Relaxed structures: RbBr

In RbBr, every Rb atom was replaced by K or Cs. Each began in the structure of RbBr, and the atoms and the lattice relaxed within its symmetry.

KBr (Fm-3m), held on the lattice of RbBr, relaxed in PBEsol (VASP):
{"group": "Fm-3m", "cell": {"a": 6.848}, "sites": [["Br", "4b", 0, 0, 0.5], ["K", "4a", 0, 0, 0]]}

KBr (Fm-3m), held on the lattice of RbBr, relaxed in r2SCAN (GPAW):
{"group": "Fm-3m", "cell": {"a": 6.925}, "sites": [["Br", "4b", 0, 0, 0.5], ["K", "4a", 0, 0, 0]]}
